Relaxed structures from a DFT study of interstitial As in Al2O3 (R-3c)

They can include metastable forms and reference structures, such as a clean host or a free molecule. Learned potentials proposed many of the starting structures, and made any amorphous part.

A periodic cell (Al76AsO114, atomic moments summing to 0.7 μB), relaxed in r2SCAN:
191
Lattice="7.1392 9.6176 4.3319 11.8987 -1.3739 -4.3319 -4.7595 10.9915 -4.3319" pbc="T T T"
O 7.709 8.071 -7.773
O 5.488 9.716 -7.585
O 8.112 11.005 -7.601
Al 7.148 9.563 -6.792
Al 9.756 11.296 -6.478
Al 7.114 6.842 -6.294
Al 4.761 10.979 -6.258
O 8.836 8.78 -6.1
O 11.35 10.975 -5.514
O 8.78 12.662 -5.473
O 8.795 4.134 -5.395
O 6.203 5.478 -5.419
O 10.98 5.473 -5.416
O 8.733 6.521 -5.381
O 4.013 6.744 -5.416
O 6.397 8.338 -5.398
O 11.238 8.335 -5.372
O 1.644 8.357 -5.412
O 3.834 9.607 -5.412
O 1.656 10.88 -5.415
O 6.387 10.889 -5.408
O 4.034 12.47 -5.414
O 6.21 13.748 -5.41
O 10.991 13.776 -5.418
O 8.785 15.086 -5.432
As 8.905 10.124 -4.881
Al 9.579 7.907 -4.656
Al 7.129 4.098 -4.576
Al 11.914 4.115 -4.579
Al 4.719 8.213 -4.583
Al -0.016 8.26 -4.573
Al 2.393 12.363 -4.574
Al 7.121 12.39 -4.57
Al 11.937 12.406 -4.568
Al 9.519 16.519 -4.569
Al 11.908 1.373 -4.088
Al 9.497 5.366 -4.073
Al 4.764 5.488 -4.098
Al 2.379 9.618 -4.093
Al 11.927 9.621 -4.078
Al 4.76 13.749 -4.084
Al 9.512 13.769 -4.103
Al 11.898 17.846 -4.1
Al -2.416 9.664 -3.994
Al 7.006 9.51 -3.919
O -1.612 13.811 -3.353
O 12.628 2.887 -3.271
O 5.684 4.112 -3.265
O 3.11 5.39 -3.257
O 12.623 5.394 -3.259
O 10.249 6.917 -3.258
O 3.286 8.235 -3.254
O -1.536 11.238 -3.348
O 0.96 12.391 -3.282
O 10.428 12.363 -3.261
O 12.63 13.625 -3.251
O 15.004 15.195 -3.254
O 12.778 16.451 -3.258
O 8.065 -0.011 -3.244
O 10.257 1.251 -3.249
O 7.869 2.831 -3.239
O 10.447 4.084 -3.235
O 7.862 5.331 -3.225
O 0.721 6.988 -3.245
O 5.48 6.974 -3.244
O 8.045 8.14 -3.187
O 12.835 8.241 -3.241
O -1.48 8.259 -3.212
O 0.732 9.507 -3.248
O 5.411 9.497 -3.202
O 3.11 11.104 -3.248
O 12.64 11.115 -3.246
O 5.665 12.38 -3.236
O 3.121 13.636 -3.247
O 7.863 13.657 -3.25
O 5.493 15.231 -3.244
O 10.232 15.23 -3.248
O 8.056 16.503 -3.241
O 10.246 17.753 -3.248
O 10.374 9.53 -3.069
O 7.818 11.173 -3.11
Al 9.517 2.718 -2.393
Al 4.768 2.751 -2.431
Al 14.262 2.892 -2.416
Al -2.389 6.819 -2.406
Al 7.124 6.811 -2.372
Al 2.379 6.867 -2.413
Al 11.907 6.87 -2.397
Al 0.054 11.013 -2.424
Al 4.739 11.018 -2.378
Al 14.28 10.99 -2.401
Al 2.391 15.119 -2.409
Al 7.14 15.129 -2.405
Al 11.877 15.101 -2.411
Al 9.515 19.233 -2.405
Al 9.534 11.031 -2.299
Al 4.765 0 -1.924
Al 2.396 4.135 -1.93
Al 7.152 4.104 -1.926
Al 11.883 4.135 -1.922
Al 0.019 8.231 -1.93
Al 4.743 8.242 -1.907
Al 9.505 8.242 -1.915
Al 14.278 8.25 -1.921
Al 16.665 12.322 -1.922
Al 2.386 12.384 -1.927
Al 7.127 12.397 -1.889
Al 11.907 12.364 -1.923
Al 0.012 16.506 -1.936
Al 4.766 16.491 -1.921
Al 9.505 16.49 -1.928
O 4.049 1.522 -1.125
O 6.235 2.75 -1.093
O 1.465 2.758 -1.102
O -0.72 4 -1.082
O 4.062 4.044 -1.117
O 8.794 4.004 -1.075
O 1.661 5.613 -1.088
O 6.416 5.598 -1.082
O 11.165 5.609 -1.083
O 15.922 5.613 -1.089
O 3.836 6.877 -1.088
O 8.602 6.857 -1.057
O 13.353 6.886 -1.079
O 1.662 8.131 -1.085
O 6.402 8.133 -1.072
O 11.162 8.117 -1.066
O 15.922 8.133 -1.08
O 4.024 9.733 -1.069
O 8.785 9.735 -1.056
O 13.541 9.727 -1.08
O 1.49 10.991 -1.087
O 6.202 11 -1.062
O 15.735 10.964 -1.081
O 13.551 12.243 -1.084
O 4.029 12.262 -1.076
O 11.161 13.846 -1.09
O 1.684 13.874 -1.081
O 6.405 13.865 -1.071
O 3.851 15.117 -1.08
O 8.592 15.12 -1.078
O 1.652 16.369 -1.099
O 6.411 16.383 -1.07
O 4.038 17.96 -1.098
O 6.215 19.249 -1.066
O 10.98 11.027 -1.032
O 8.788 12.274 -1.039
Al 2.395 1.376 -0.341
Al 2.367 17.842 -0.309
Al 4.766 5.515 -0.247
Al 9.522 5.493 -0.228
Al 2.385 9.621 -0.235
Al 7.131 9.62 -0.226
Al 11.893 9.616 -0.235
Al 16.663 9.606 -0.236
Al 4.758 13.745 -0.233
Al 9.519 13.754 -0.231
Al 4.811 2.788 0.192
Al 2.376 6.896 0.229
Al 11.892 6.876 0.246
Al 14.282 10.974 0.243
Al 2.394 15.106 0.24
Al 7.139 15.12 0.243
Al 7.153 6.876 0.254
Al 4.756 10.992 0.253
Al 9.518 10.996 0.287
O 5.505 4.252 1.071
O 8.065 5.495 1.087
O 3.316 5.552 1.07
O 5.495 6.766 1.074
O 10.254 6.758 1.092
O 3.111 8.364 1.081
O 7.871 8.36 1.092
O 12.625 8.357 1.089
O 5.678 9.625 1.084
O 10.439 9.615 1.1
O 3.109 10.884 1.09
O 7.865 10.884 1.099
O 12.636 10.875 1.081
O 5.493 12.472 1.09
O 10.247 12.49 1.094
O 3.308 13.727 1.083
O 8.061 13.753 1.089
O 5.493 14.988 1.087
Al 4.755 8.249 1.92
Al 7.146 12.372 1.929
Al 9.522 8.231 1.962
Al 7.128 9.61 2.407
O 6.183 8.231 3.203
O 8.784 9.505 3.248
O 6.417 11.097 3.257

A periodic cell (Al76AsO114, charge +2, atomic moments summing to 0.7 μB), relaxed in r2SCAN:
191
Lattice="7.1392 9.6176 4.3319 11.8987 -1.3739 -4.3319 -4.7595 10.9915 -4.3319" pbc="T T T"
O 7.873 8.145 -7.577
O 5.487 9.739 -7.583
O 8.059 10.991 -7.595
Al 7.124 9.614 -6.741
Al 7.151 6.886 -6.256
Al 4.762 10.998 -6.255
Al 9.456 10.974 -6.28
O 11.135 10.815 -5.48
O 8.752 12.495 -5.468
O 10.939 13.802 -5.48
O 8.817 4.243 -5.412
O 6.213 5.526 -5.378
O 10.981 5.498 -5.408
O 4.014 6.798 -5.406
O 8.789 6.757 -5.402
O 11.158 8.335 -5.418
O 1.643 8.369 -5.419
O 6.405 8.361 -5.409
O 3.827 9.631 -5.415
O 8.586 9.616 -5.411
O 1.633 10.912 -5.435
O 6.405 10.877 -5.421
O 4.038 12.479 -5.417
O 6.218 13.739 -5.416
O 8.779 15.021 -5.418
Al 11.899 12.365 -5.276
Al 11.895 4.127 -4.566
Al 7.21 4.178 -4.57
Al -0.003 8.237 -4.566
Al 9.502 8.241 -4.569
Al 4.755 8.275 -4.57
Al 2.401 12.364 -4.576
Al 7.123 12.355 -4.576
Al 9.526 16.503 -4.569
Al 11.894 1.378 -4.095
Al 9.538 5.506 -4.084
Al 4.716 5.564 -4.062
Al 11.903 9.518 -4.128
Al -2.384 9.607 -4.087
Al 2.378 9.611 -4.095
Al 7.125 9.609 -4.096
Al 4.771 13.74 -4.087
Al 9.431 13.785 -4.128
Al 11.899 17.878 -4.095
O 10.254 1.265 -3.25
O 12.618 2.865 -3.268
O 5.593 4.036 -3.339
O 3.296 8.247 -3.25
O 12.835 8.198 -3.253
O 0.729 9.494 -3.268
O 5.48 9.499 -3.252
O 12.833 10.829 -3.31
O -1.66 11.098 -3.268
O 3.11 11.101 -3.264
O 10.102 12.324 -3.31
O 3.117 13.621 -3.268
O 7.821 13.638 -3.254
O 12.762 13.942 -3.311
O 15.04 15.259 -3.254
O 8.071 0.002 -3.233
O 7.89 2.875 -3.202
O 10.442 4.128 -3.244
O 3.084 5.394 -3.202
O 7.853 5.374 -3.241
O 12.627 5.379 -3.24
O 0.723 6.978 -3.244
O 5.482 6.988 -3.233
O 10.249 6.982 -3.241
O -1.452 8.245 -3.24
O 8.06 8.24 -3.249
O 10.259 9.512 -3.239
O 7.813 11.083 -3.237
O 0.909 12.378 -3.225
O 5.668 12.362 -3.245
O -1.633 13.633 -3.226
O 5.485 15.228 -3.241
O 10.248 15.212 -3.238
O 8.062 16.485 -3.241
O 12.832 16.545 -3.237
O 10.245 17.752 -3.249
As 11.899 12.365 -2.863
Al 9.545 2.747 -2.392
Al 14.244 2.775 -2.443
Al -2.367 6.883 -2.4
Al 2.367 6.891 -2.392
Al 7.133 6.873 -2.402
Al 11.905 6.853 -2.399
Al -0.007 10.948 -2.443
Al 9.423 10.938 -2.366
Al 14.373 10.935 -2.367
Al 4.77 10.979 -2.41
Al 2.421 15.129 -2.444
Al 7.122 15.116 -2.4
Al 11.901 15.223 -2.367
Al 9.525 19.238 -2.402
Al 4.76 2.747 -2.241
Al 4.726 -0.041 -1.901
Al 7.191 4.112 -1.901
Al 11.887 4.128 -1.924
Al 2.363 4.17 -1.901
Al 0.001 8.23 -1.924
Al 4.753 8.242 -1.924
Al 9.518 8.216 -1.927
Al 14.288 8.225 -1.924
Al 2.427 12.319 -1.948
Al 7.119 12.366 -1.924
Al 16.683 12.377 -1.927
Al 4.771 16.494 -1.924
Al 9.496 16.502 -1.927
Al 0.017 16.55 -1.948
O 4.04 1.478 -1.068
O 1.494 2.747 -1.103
O 6.219 2.758 -1.068
O -0.712 4.01 -1.087
O 4.021 4.006 -1.067
O 8.809 4.013 -1.066
O 1.639 5.621 -1.066
O 6.392 5.575 -1.103
O 11.171 5.603 -1.076
O 15.934 5.617 -1.079
O 3.832 6.874 -1.086
O 8.589 6.855 -1.087
O 13.357 6.871 -1.07
O 1.651 8.132 -1.083
O 6.404 8.115 -1.083
O 11.166 8.104 -1.08
O 15.938 8.133 -1.077
O 4.036 9.725 -1.089
O 8.764 9.694 -1.074
O 1.462 10.949 -1.136
O 6.215 10.983 -1.077
O 15.78 10.986 -1.074
O 4.038 12.245 -1.079
O 6.412 13.85 -1.07
O 1.725 13.852 -1.148
O 3.86 15.113 -1.087
O 8.575 15.131 -1.08
O 1.686 16.4 -1.137
O 6.406 16.377 -1.076
O 4.031 17.972 -1.084
O 6.211 19.217 -1.066
O 13.579 9.717 -1.046
O 10.923 10.894 -0.973
O 8.765 12.234 -1.046
O 13.661 12.256 -0.973
O 11.113 13.945 -0.972
Al 11.9 12.365 -0.459
Al 2.369 1.355 -0.245
Al 4.75 5.515 -0.245
Al 9.526 5.496 -0.234
Al 11.913 9.528 -0.238
Al 2.397 9.609 -0.244
Al 7.115 9.597 -0.238
Al 16.688 9.605 -0.238
Al 4.771 13.726 -0.238
Al 9.435 13.771 -0.238
Al 2.379 17.88 -0.244
Al 11.899 6.848 0.248
Al 2.373 6.879 0.245
Al 7.146 6.871 0.236
Al 4.775 10.982 0.236
Al 7.121 15.124 0.248
Al 2.463 15.166 0.204
Al 4.76 2.748 0.264
Al 9.481 10.919 0.27
Al 14.361 10.994 0.27
O 12.598 10.999 0.992
O 10.365 12.443 0.994
O 5.485 4.215 1.106
O 3.303 5.506 1.064
O 8.072 5.501 1.064
O 5.49 6.76 1.068
O 10.253 6.754 1.088
O 3.119 8.344 1.087
O 7.869 8.348 1.081
O 12.627 8.373 1.091
O 5.692 9.613 1.08
O 10.445 9.591 1.13
O 3.154 10.841 1.095
O 7.865 10.87 1.099
O 5.493 12.477 1.083
O 3.292 13.745 1.093
O 8.077 13.731 1.091
O 5.487 15.002 1.091
Al 9.506 8.221 1.939
Al 4.765 8.258 1.922
Al 7.14 12.358 1.929
Al 7.144 9.611 2.408
O 6.218 8.25 3.243
O 8.789 9.498 3.246
O 6.429 11.105 3.249

A periodic cell (Al76AsO114, charge +4, atomic moments summing to 0.9 μB), relaxed in r2SCAN:
191
Lattice="7.1392 9.6176 4.3319 11.8987 -1.3739 -4.3319 -4.7595 10.9915 -4.3319" pbc="T T T"
O 7.864 8.132 -7.577
O 5.491 9.737 -7.583
O 8.085 11.008 -7.58
Al 7.124 9.609 -6.741
Al 7.145 6.88 -6.255
Al 4.773 10.996 -6.255
Al 9.45 10.959 -6.235
O 11.137 10.853 -5.45
O 10.969 13.781 -5.451
O 8.812 4.235 -5.411
O 6.189 5.503 -5.397
O 10.971 5.494 -5.406
O 8.778 6.746 -5.399
O 4.009 6.773 -5.4
O 11.149 8.344 -5.419
O 1.639 8.381 -5.418
O 6.396 8.354 -5.412
O 3.822 9.641 -5.407
O 8.58 9.6 -5.405
O 1.62 10.937 -5.41
O 6.418 10.878 -5.421
O 4.05 12.481 -5.42
O 8.783 12.493 -5.434
O 6.231 13.744 -5.413
O 8.79 15.025 -5.419
Al 11.893 4.132 -4.562
Al 7.212 4.186 -4.577
Al -0.006 8.234 -4.562
Al 9.498 8.23 -4.565
Al 4.75 8.28 -4.569
Al 2.443 12.366 -4.575
Al 7.136 12.365 -4.574
Al 9.517 16.513 -4.565
Al 11.901 1.386 -4.087
Al 9.539 5.503 -4.082
Al 4.722 5.579 -4.065
Al -2.393 9.59 -4.088
Al 2.368 9.614 -4.087
Al 7.124 9.608 -4.094
Al 11.881 9.575 -4.147
Al 4.79 13.744 -4.088
Al 9.491 13.777 -4.147
Al 11.897 17.879 -4.094
O 10.255 1.265 -3.254
O 12.632 2.867 -3.257
O 5.565 4.031 -3.335
O 3.296 8.25 -3.254
O 0.72 9.506 -3.258
O 5.481 9.505 -3.251
O 12.759 11.009 -3.323
O -1.672 11.102 -3.269
O 10.294 12.3 -3.323
O 3.119 13.611 -3.269
O 12.644 13.789 -3.323
O 8.068 0.002 -3.232
O 7.868 2.88 -3.222
O 10.44 4.125 -3.242
O 3.091 5.374 -3.222
O 7.835 5.374 -3.24
O 12.624 5.39 -3.239
O 0.727 6.979 -3.242
O 5.484 6.987 -3.232
O 10.243 6.986 -3.243
O -1.461 8.239 -3.239
O 8.061 8.245 -3.238
O 12.82 8.255 -3.246
O 10.262 9.525 -3.236
O 3.082 11.116 -3.248
O 7.845 11.093 -3.248
O 5.684 12.364 -3.245
O 7.878 13.623 -3.246
O 5.495 15.226 -3.239
O 10.257 15.204 -3.236
O 14.998 15.219 -3.246
O 8.068 16.489 -3.243
O 12.823 16.513 -3.247
O 10.249 17.75 -3.238
O 0.83 12.455 -3.132
O -1.528 13.663 -3.131
O 0.698 15.102 -3.132
As 11.899 12.366 -2.702
Al 9.549 2.744 -2.397
Al 14.242 2.814 -2.419
Al -2.385 6.873 -2.406
Al 2.368 6.897 -2.397
Al 7.13 6.881 -2.397
Al 11.903 6.873 -2.406
Al -0.04 10.927 -2.419
Al 9.425 10.923 -2.377
Al 14.385 10.945 -2.376
Al 4.774 10.984 -2.41
Al 2.455 15.112 -2.419
Al 7.139 15.108 -2.406
Al 11.886 15.229 -2.376
Al 9.533 19.238 -2.396
Al 4.759 2.748 -2.214
Al 4.727 -0.059 -1.894
Al 7.207 4.124 -1.894
Al 11.885 4.141 -1.918
Al 2.344 4.179 -1.894
Al -0.009 8.223 -1.918
Al 9.514 8.208 -1.923
Al 14.284 8.234 -1.923
Al 4.749 8.254 -1.923
Al 2.442 12.323 -1.903
Al 7.127 12.365 -1.924
Al 16.692 12.38 -1.923
Al 4.782 16.49 -1.918
Al 9.489 16.51 -1.923
Al 0.006 16.563 -1.903
Al 0 13.739 -1.695
O 4.034 1.479 -1.061
O 1.522 2.746 -1.079
O 6.221 2.755 -1.061
O -0.701 4.008 -1.085
O 4.022 4.011 -1.061
O 8.814 4.009 -1.07
O 1.64 5.629 -1.07
O 6.376 5.553 -1.079
O 11.171 5.613 -1.075
O 15.922 5.63 -1.073
O 8.581 6.847 -1.086
O 3.824 6.885 -1.088
O 13.351 6.887 -1.068
O 1.64 8.142 -1.081
O 6.398 8.107 -1.075
O 11.16 8.113 -1.079
O 15.935 8.146 -1.08
O 4.028 9.738 -1.089
O 8.788 9.704 -1.068
O 13.569 9.751 -1.065
O 1.447 10.977 -1.102
O 6.226 10.98 -1.08
O 15.76 11.003 -1.068
O 4.053 12.249 -1.074
O 8.798 12.227 -1.065
O 1.691 13.837 -1.119
O 6.427 13.848 -1.068
O 3.857 15.101 -1.088
O 8.585 15.131 -1.079
O 1.668 16.374 -1.102
O 6.414 16.372 -1.075
O 4.027 17.959 -1.082
O 6.203 19.215 -1.07
O 10.993 10.95 -1.025
O 13.578 12.29 -1.025
O 11.125 13.858 -1.024
Al 2.348 1.319 -0.243
Al 4.728 5.55 -0.242
Al 9.53 5.496 -0.23
Al 11.917 9.523 -0.245
Al 2.383 9.615 -0.242
Al 7.112 9.592 -0.237
Al 16.694 9.608 -0.237
Al 11.899 12.366 -0.247
Al 4.783 13.729 -0.233
Al 9.427 13.771 -0.245
Al 2.381 17.865 -0.242
Al 4.759 2.748 0.159
Al 11.894 6.849 0.25
Al 2.361 6.895 0.244
Al 7.148 6.863 0.245
Al 4.775 10.984 0.237
Al 2.425 15.119 0.185
Al 7.122 15.128 0.249
Al 9.465 10.918 0.267
Al 14.369 10.983 0.267
O 12.607 11.027 0.996
O 10.385 12.422 0.997
O 3.311 5.515 1.064
O 8.065 5.489 1.074
O 5.49 6.729 1.084
O 10.25 6.758 1.09
O 7.866 8.348 1.078
O 3.11 8.359 1.087
O 12.635 8.389 1.092
O 5.686 9.612 1.081
O 10.458 9.608 1.11
O 3.129 10.866 1.084
O 7.865 10.874 1.1
O 5.487 12.476 1.094
O 3.279 13.743 1.096
O 8.086 13.717 1.092
O 5.486 14.996 1.089
Al 9.501 8.22 1.935
Al 4.759 8.261 1.923
Al 7.134 12.352 1.936
Al 7.135 9.604 2.409
O 6.211 8.238 3.243
O 8.783 9.487 3.244
O 6.438 11.105 3.257

A periodic cell (Al32AsO48, charge +3), relaxed in r2SCAN:
81
Lattice="-4.7595 -8.2436 0 -9.5189 0 0 -4.7595 -2.7479 -8.6638" pbc="T T T"
Al -14.269 -8.197 -8.414
Al -11.92 -4.087 -8.413
Al -7.112 -4.091 -8.406
O -11.04 -5.518 -7.657
O -13.312 -9.552 -7.569
O -15.938 -8.341 -7.556
O -11.03 -8.284 -7.555
O -8.757 -6.937 -7.601
O -13.574 -6.728 -7.571
O -6.2 -5.446 -7.57
O -13.538 -4.22 -7.564
O -8.8 -4.154 -7.563
O -11.191 -2.579 -7.562
O -8.703 -9.521 -7.539
O -6.402 -2.587 -7.541
Al -11.969 -6.822 -6.751
Al -7.04 -6.819 -6.759
Al -4.755 -2.803 -6.733
Al -9.522 -2.618 -6.73
Al -9.52 -8.226 -6.475
Al -16.594 -9.622 -6.217
Al -11.952 -9.63 -6.215
Al -14.261 -5.47 -6.241
As -9.492 -5.285 -6.091
O -14.984 -9.648 -5.402
O -10.216 -9.628 -5.418
O -12.637 -8.122 -5.429
O -7.998 -8.149 -5.415
O -15.198 -6.861 -5.409
O -12.569 -5.596 -5.416
O -7.688 -5.567 -5.389
O -5.454 -3.96 -5.394
O -10.313 -3.777 -5.381
O -12.827 -2.694 -5.403
O -8.068 -2.732 -5.394
O -10.441 -7.158 -5.329
Al -14.266 -8.204 -4.563
Al -11.916 -4.082 -4.534
Al -7.091 -4.048 -4.527
Al -9.519 -8.238 -4.162
Al -11.893 -6.88 -4.065
Al -4.728 -2.731 -4.059
Al -7.093 -6.811 -4.036
Al -9.511 -2.677 -4.022
O -6.233 -8.224 -3.251
O -13.545 -6.965 -3.278
O -11.119 -5.372 -3.292
O -8.584 -4.095 -3.253
O -3.8 -4.094 -3.268
O -6.39 -2.793 -3.254
O -8.735 -6.943 -3.171
O -6.391 -5.324 -3.247
O -11.169 -2.819 -3.205
O -8.777 -1.211 -3.226
O -10.986 -8.204 -3.102
O -4.036 -1.272 -3.143
Al -4.735 -5.467 -2.564
Al -9.502 -5.45 -2.38
Al -7.151 -1.357 -2.355
Al -2.361 -1.347 -2.359
Al -14.271 -8.23 -1.924
Al -11.871 -4.074 -1.911
Al -7.136 -4.088 -1.914
Al -9.522 -8.225 -1.712
O -12.778 -5.513 -1.167
O -5.449 -4.189 -1.151
O -5.512 -6.74 -1.14
O -10.239 -4.212 -1.071
O -7.88 -2.606 -1.097
O -10.44 -1.337 -1.063
O -12.649 -8.306 -1.028
O -7.856 -8.344 -1.023
O -10.216 -6.712 -1.026
O -8.023 -5.453 -1.043
O -3.116 -2.634 -1.014
O -5.7 -1.347 -1.013
Al -7.132 -6.857 -0.24
Al -11.861 -6.837 -0.243
Al -9.514 -2.717 -0.246
Al -4.79 -2.727 -0.229
Al -4.731 -5.484 -0.118

A periodic cell (Al32AsO48, charge +3), relaxed in r2SCAN:
81
Lattice="-4.7595 -8.2436 0 -9.5189 0 0 -4.7595 -2.7479 -8.6638" pbc="T T T"
Al -14.289 -8.313 -8.495
Al -11.838 -4.11 -8.494
Al -7.184 -4.088 -8.494
Al -9.517 -8.252 -8.308
O -13.451 -6.772 -7.781
O -6.272 -5.584 -7.781
O -13.589 -4.151 -7.779
O -13.351 -9.619 -7.609
O -8.578 -9.621 -7.573
O -11.173 -8.379 -7.572
O -15.9 -8.346 -7.582
O -8.801 -6.753 -7.573
O -11.002 -5.489 -7.583
O -8.784 -4.247 -7.608
O -6.408 -2.674 -7.582
O -11.176 -2.644 -7.609
As -14.278 -5.503 -6.815
Al -9.517 -2.756 -6.781
Al -11.822 -6.898 -6.723
Al -7.193 -6.933 -6.723
Al -4.777 -2.681 -6.723
Al -16.656 -9.65 -6.271
Al -11.918 -9.615 -6.27
Al -9.498 -5.492 -6.27
O -15.024 -9.775 -5.436
O -10.26 -9.715 -5.43
O -7.881 -8.166 -5.431
O -12.646 -8.109 -5.437
O -10.412 -6.879 -5.43
O -7.828 -5.617 -5.436
O -10.207 -4.018 -5.436
O -12.838 -2.79 -5.436
O -8.081 -2.723 -5.435
O -15.241 -6.971 -5.295
O -12.525 -5.608 -5.296
O -5.545 -3.937 -5.295
Al -14.286 -8.353 -4.597
Al -9.517 -8.253 -4.591
Al -11.807 -4.088 -4.597
Al -7.22 -4.074 -4.596
Al -14.277 -5.505 -4.536
Al -11.818 -6.877 -4.082
Al -7.176 -6.948 -4.082
Al -9.518 -2.757 -4.132
Al -4.799 -2.688 -4.081
O -10.966 -8.249 -3.27
O -8.791 -6.999 -3.269
O -13.58 -6.849 -3.313
O -6.273 -5.433 -3.313
O -3.94 -4.227 -3.313
O -8.572 -4.135 -3.275
O -11.184 -2.885 -3.275
O -4.037 -1.263 -3.269
O -8.797 -1.247 -3.275
O -6.215 -8.27 -3.238
O -11.154 -5.382 -3.238
O -6.425 -2.858 -3.237
Al -9.498 -5.525 -2.45
Al -7.129 -1.355 -2.449
Al -2.407 -1.389 -2.45
Al -4.758 -5.505 -2.13
Al -9.518 -8.252 -1.932
Al -14.305 -8.241 -1.949
Al -11.894 -4.16 -1.949
Al -7.114 -4.113 -1.949
O -10.235 -4.284 -1.164
O -7.838 -2.617 -1.165
O -10.48 -1.373 -1.164
O -7.871 -8.362 -1.102
O -12.633 -8.334 -1.148
O -10.247 -6.773 -1.102
O -8.03 -5.514 -1.147
O -3.131 -2.668 -1.148
O -5.675 -1.381 -1.102
O -5.473 -6.787 -1.043
O -12.809 -5.484 -1.042
O -5.51 -4.246 -1.042
Al -9.518 -2.757 -0.69
Al -11.894 -6.886 -0.252
Al -7.145 -6.877 -0.252
Al -4.752 -2.75 -0.252

A periodic cell (Al32AsO48, charge +4, atomic moments summing to 0.9 μB), relaxed in r2SCAN:
81
Lattice="-4.7595 -8.2436 0 -9.5189 0 0 -4.7595 -2.7479 -8.6638" pbc="T T T"
Al -9.595 -8.263 -8.457
Al -7.227 -4.063 -8.459
Al -11.957 -4.108 -8.428
O -8.619 -9.585 -7.576
O -13.512 -9.526 -7.58
O -15.798 -8.389 -7.62
O -11.25 -8.351 -7.577
O -13.636 -6.883 -7.566
O -8.943 -6.74 -7.583
O -11.034 -5.466 -7.596
O -6.26 -5.424 -7.569
O -13.613 -4.258 -7.583
O -8.844 -4.254 -7.59
O -11.218 -2.617 -7.569
O -6.49 -2.598 -7.588
Al -11.89 -6.831 -6.772
As -7.326 -6.773 -6.799
Al -9.566 -2.809 -6.776
Al -4.819 -2.735 -6.749
Al -14.321 -8.241 -6.504
Al -9.671 -5.433 -6.253
Al -16.772 -9.689 -6.247
Al -11.881 -9.649 -6.246
Al -14.292 -5.389 -6.218
O -10.281 -9.72 -5.425
O -15.046 -9.573 -5.439
O -12.805 -8.183 -5.446
O -7.897 -8.146 -5.406
O -15.089 -6.929 -5.399
O -10.522 -6.867 -5.432
O -12.669 -5.623 -5.437
O -7.948 -5.611 -5.436
O -5.562 -3.982 -5.423
O -10.319 -3.944 -5.425
O -12.895 -2.767 -5.421
O -8.138 -2.72 -5.448
Al -9.603 -8.244 -4.573
Al -11.968 -4.1 -4.569
Al -7.178 -4.073 -4.574
Al -14.314 -8.234 -4.197
Al -11.943 -6.827 -4.075
Al -9.564 -2.748 -4.079
Al -4.81 -2.732 -4.076
Al -7.201 -6.877 -4.028
O -11.064 -8.242 -3.292
O -8.862 -6.984 -3.31
O -6.442 -5.386 -3.295
O -11.23 -5.34 -3.298
O -8.628 -4.121 -3.315
O -3.887 -4.11 -3.251
O -11.225 -2.812 -3.282
O -6.467 -2.846 -3.258
O -4.085 -1.241 -3.256
O -6.28 -8.204 -3.169
O -13.554 -6.966 -3.168
O -8.862 -1.289 -3.175
Al -9.575 -5.484 -2.606
Al -4.807 -5.463 -2.406
Al -7.183 -1.371 -2.403
Al -2.45 -1.371 -2.406
Al -9.579 -8.241 -1.96
Al -7.174 -4.103 -1.955
Al -11.966 -4.096 -1.946
Al -14.336 -8.234 -1.75
O -10.337 -6.746 -1.193
O -8.091 -5.514 -1.183
O -10.286 -4.179 -1.158
O -7.954 -8.319 -1.066
O -5.533 -6.731 -1.056
O -5.542 -4.228 -1.09
O -7.92 -2.657 -1.069
O -3.166 -2.623 -1.076
O -5.753 -1.341 -1.102
O -12.684 -8.37 -1.045
O -12.846 -5.464 -1.044
O -10.526 -1.355 -1.048
Al -11.952 -6.888 -0.282
Al -7.178 -6.847 -0.268
Al -9.57 -2.711 -0.294
Al -4.845 -2.704 -0.316
Al -9.559 -5.49 -0.16

A periodic cell (Al32AsO48, charge +5), relaxed in HSE06:
81
Lattice="-4.7595 -8.2436 0 -9.5189 0 0 -4.7595 -2.7479 -8.6638" pbc="T T T"
Al -9.582 -8.223 -8.42
Al -11.954 -4.197 -8.423
Al -7.187 -4.162 -8.421
O -13.604 -6.942 -7.56
O -8.849 -6.792 -7.557
O -11 -5.502 -7.564
O -13.586 -4.288 -7.551
O -8.808 -4.298 -7.564
O -6.497 -2.651 -7.559
O -8.578 -9.655 -7.544
O -13.535 -9.561 -7.549
O -11.235 -8.401 -7.543
O -15.888 -8.345 -7.51
O -6.217 -5.534 -7.549
O -11.205 -2.588 -7.522
Al -11.859 -6.859 -6.755
Al -7.237 -6.801 -6.767
Al -9.498 -2.881 -6.736
Al -4.869 -2.822 -6.737
Al -14.296 -8.249 -6.488
As -16.759 -9.683 -6.298
Al -11.87 -9.678 -6.213
Al -14.298 -5.452 -6.214
Al -9.564 -5.54 -6.236
O -15.109 -9.623 -5.462
O -7.88 -8.246 -5.473
O -12.796 -2.752 -5.453
O -10.25 -9.786 -5.407
O -12.823 -8.243 -5.402
O -15.126 -6.991 -5.413
O -10.51 -6.934 -5.409
O -12.659 -5.669 -5.421
O -7.87 -5.695 -5.398
O -10.272 -4.009 -5.411
O -5.507 -4.014 -5.392
O -8.131 -2.75 -5.41
Al -7.166 -4.151 -4.564
Al -9.598 -8.303 -4.542
Al -11.908 -4.176 -4.547
Al -14.305 -8.239 -4.16
Al -11.925 -6.878 -4.057
Al -7.17 -6.872 -4.012
Al -9.527 -2.828 -4.016
Al -4.834 -2.776 -4.006
O -11.046 -8.294 -3.264
O -8.833 -7.054 -3.31
O -11.204 -5.397 -3.277
O -6.398 -5.414 -3.263
O -8.597 -4.184 -3.279
O -3.85 -4.139 -3.266
O -11.196 -2.862 -3.269
O -6.277 -8.234 -3.157
O -6.471 -2.891 -3.229
O -8.865 -1.327 -3.163
O -4.069 -1.296 -3.243
O -13.533 -7 -3.136
Al -9.544 -5.551 -2.597
Al -4.775 -5.491 -2.384
Al -7.177 -1.418 -2.382
Al -2.432 -1.414 -2.378
Al -9.548 -8.313 -1.925
Al -11.935 -4.125 -1.927
Al -7.155 -4.148 -1.923
Al -14.33 -8.281 -1.718
O -10.31 -6.798 -1.166
O -8.053 -5.584 -1.173
O -10.265 -4.25 -1.137
O -5.517 -4.262 -1.072
O -3.14 -2.664 -1.072
O -12.666 -8.421 -1.023
O -7.926 -8.374 -1.044
O -5.481 -6.773 -0.998
O -12.833 -5.496 -1.045
O -7.918 -2.703 -1.04
O -10.506 -1.403 -1.026
O -5.738 -1.386 -1.047
Al -11.942 -6.914 -0.389
Al -7.137 -6.909 -0.254
Al -9.582 -2.771 -0.253
Al -4.795 -2.766 -0.252
Al -9.506 -5.543 -0.149
